Relaxed structures: TaW2Mo4

Films of TaW2Mo4 with (010) faces were cut to different thicknesses. Each has the bulk's composition, and bare surfaces. Indices refer to the conventional cell of the ordered crystal (Cm). The in-plane lattice was held at the bulk's, and all atoms relaxed.

TaW2Mo4 (Cm), relaxed in PBEsol:
{"group": "Cm", "cell": {"a": 9.988, "b": 3.155, "c": 7.049, "beta": 98.08}, "sites": [["Mo", "2a", 0.0694, 0.5, 0.7125], ["Mo", "2a", 0.2134, 0.5, 0.1461], ["Mo", "2a", 0.3584, 0.5, 0.5681], ["Mo", "2a", 0.4284, 0, 0.2868], ["Ta", "2a", 0.2848, 0, 0.8564], ["W", "2a", 0.0023, 0, 0.0023], ["W", "2a", 0.1432, 0, 0.4279]]}

The (010) surface of TaW2Mo4 (Cm), 4.7 Å film, relaxed in r2SCAN:
21
Lattice="7.0889 -0.0003 0 -1.4139 9.9548 0 0 0 16.1544" pbc="T T F"
Mo 5.061 0.559 6.551
Mo 0.459 1.893 6.558
Ta 4.81 7.858 6.58
Mo 0.841 9.532 6.571
Mo 3.579 3.842 6.669
W -0.486 5.119 6.809
W 2.035 6.096 6.793
W 2.898 1.38 8.077
Ta 5.619 2.784 8.077
Mo 1.462 3.893 8.077
Mo 4.333 5.789 8.077
Mo -0.021 7.378 8.077
Mo 2.786 8.546 8.077
W 5.658 9.932 8.077
W -0.486 5.119 9.345
W 2.035 6.096 9.361
Mo 3.579 3.842 9.486
Mo 5.061 0.559 9.604
Mo 0.459 1.893 9.597
Ta 4.81 7.858 9.574
Mo 0.841 9.532 9.584

The (010) surface of TaW2Mo4 (Cm), 4.7 Å film, relaxed in PBEsol:
21
Lattice="7.0488 0.0003 0 -1.405 9.8883 0 0 0 16.1544" pbc="T T F"
Mo 5.024 0.638 6.585
Mo 0.636 1.807 6.611
Mo 3.548 3.669 6.636
Ta 4.743 7.686 6.597
Mo 0.786 9.511 6.617
W -0.478 5.147 6.762
W 1.966 6.166 6.759
W 2.946 1.5 8.077
Ta 5.663 2.807 8.077
Mo 1.468 3.983 8.077
Mo 4.241 5.621 8.077
Mo -0.048 7.31 8.077
Mo 2.747 8.505 8.077
W 5.564 9.803 8.077
W -0.478 5.147 9.393
W 1.966 6.166 9.395
Mo 0.636 1.807 9.544
Mo 3.548 3.669 9.519
Mo 0.786 9.511 9.537
Mo 5.024 0.638 9.57
Ta 4.743 7.686 9.557

The (010) surface of TaW2Mo4 (Cm), 6.3 Å film, relaxed in r2SCAN:
28
Lattice="7.0889 -0.0003 0 -1.4139 9.9548 0 0 0 17.7316" pbc="T T F"
Ta 5.03 7.829 6.423
Mo 0.902 1.859 6.547
Mo 5.079 0.454 6.596
Mo 3.43 3.611 6.618
W -0.752 5.393 6.609
Mo 0.393 9.194 6.6
W 2.162 6.449 6.759
W 2.872 1.404 7.936
Ta 5.652 2.825 7.938
Mo 1.451 4.278 7.941
Mo 4.239 5.697 8.042
W 7.072 0.007 8.122
Mo 2.849 8.56 8.071
Mo 0.054 7.143 8.15
Mo 0.761 2.166 9.581
W 6.365 4.984 9.61
Mo 4.946 0.719 9.689
Mo 3.556 3.582 9.661
W 2.166 6.382 9.795
Ta 4.945 7.803 9.793
Mo 0.744 9.256 9.791
W 2.869 1.472 10.973
W -0.045 0.416 11.123
Mo 1.099 4.217 11.132
Mo 4.372 5.431 11.136
Mo 2.723 8.588 11.113
Mo 0.195 6.837 11.185
Ta 5.737 2.852 11.309

The (010) surface of TaW2Mo4 (Cm), 6.3 Å film, relaxed in PBEsol:
28
Lattice="7.0488 0.0003 0 -1.405 9.8883 0 0 0 17.7316" pbc="T T F"
Ta 4.993 7.78 6.44
Mo 5.04 0.438 6.606
Mo 0.893 1.866 6.569
Mo 3.408 3.603 6.627
W -0.752 5.329 6.62
Mo 0.426 9.138 6.621
W 2.161 6.422 6.752
Ta 5.626 2.809 7.939
Mo 1.43 4.244 7.946
W 2.862 1.392 7.956
W 7.034 0.005 8.129
Mo 4.213 5.658 8.052
Mo 2.827 8.5 8.089
Mo 0.05 7.093 8.15
Mo 0.752 2.149 9.581
Mo 3.529 3.556 9.643
W 6.331 4.949 9.603
Mo 4.916 0.714 9.679
W 2.159 6.336 9.776
Ta 4.924 7.753 9.792
Mo 0.728 9.188 9.785
W 2.863 1.477 10.979
W -0.05 0.385 11.111
Mo 1.128 4.193 11.11
Mo 4.337 5.383 11.126
Mo 2.706 8.547 11.105
Mo 0.19 6.81 11.163
Ta 5.696 2.836 11.291

The (010) surface of TaW2Mo4 (Cm), 7.9 Å film, relaxed in r2SCAN:
35
Lattice="7.0889 -0.0003 0 -1.4139 9.9548 0 0 0 19.3087" pbc="T T F"
Ta 4.876 7.714 6.511
Mo 5.043 0.62 6.607
Mo 0.94 1.954 6.584
Mo 3.265 3.686 6.586
W -0.623 5.245 6.639
W 2.246 6.177 6.645
Mo 0.568 9.452 6.59
Ta 5.667 2.817 7.985
Mo 2.83 8.557 8.024
W 7.08 0.011 8.06
W 2.884 1.412 8.075
Mo 1.365 4.253 8.09
Mo 4.265 5.653 8.072
Mo 0.02 7.139 8.054
Mo 4.975 0.703 9.654
Mo 0.727 2.102 9.654
Mo 3.546 3.575 9.654
W 6.37 5.006 9.654
W 2.12 6.409 9.654
Ta 4.941 7.813 9.654
Mo 0.741 9.263 9.654
W 7.08 0.011 11.249
W 2.884 1.412 11.234
Mo 1.365 4.253 11.219
Mo 4.265 5.653 11.237
Ta 5.667 2.817 11.324
Mo 0.02 7.139 11.254
Mo 2.83 8.557 11.285
Mo 5.043 0.62 12.702
Mo 0.94 1.954 12.725
Mo 3.265 3.686 12.723
W -0.623 5.245 12.669
W 2.246 6.177 12.664
Mo 0.568 9.452 12.719
Ta 4.876 7.714 12.798

The (010) surface of TaW2Mo4 (Cm), 7.9 Å film, relaxed in PBEsol:
35
Lattice="7.0488 0.0003 0 -1.405 9.8883 0 0 0 19.3087" pbc="T T F"
Ta 4.873 7.692 6.517
Mo 4.969 0.6 6.629
Mo 0.942 1.98 6.612
Mo 3.263 3.644 6.615
Mo 0.552 9.356 6.62
W -0.641 5.157 6.667
W 2.251 6.181 6.668
Ta 5.638 2.806 7.987
Mo 2.812 8.495 8.034
W 7.034 0.016 8.068
W 2.874 1.4 8.086
Mo 1.361 4.23 8.094
Mo 4.248 5.623 8.081
Mo 0.024 7.088 8.054
Mo 4.948 0.702 9.654
Mo 0.725 2.094 9.654
Mo 3.526 3.553 9.654
W 6.338 4.965 9.654
W 2.112 6.367 9.654
Ta 4.924 7.762 9.654
Mo 0.726 9.186 9.654
W 7.034 0.016 11.24
W 2.874 1.4 11.223
Mo 1.361 4.23 11.214
Mo 4.248 5.623 11.228
Ta 5.638 2.806 11.322
Mo 0.024 7.088 11.254
Mo 2.812 8.495 11.274
W -0.641 5.157 12.641
W 2.251 6.181 12.641
Mo 4.969 0.6 12.68
Mo 0.942 1.98 12.697
Mo 3.263 3.644 12.693
Mo 0.552 9.356 12.689
Ta 4.873 7.692 12.792
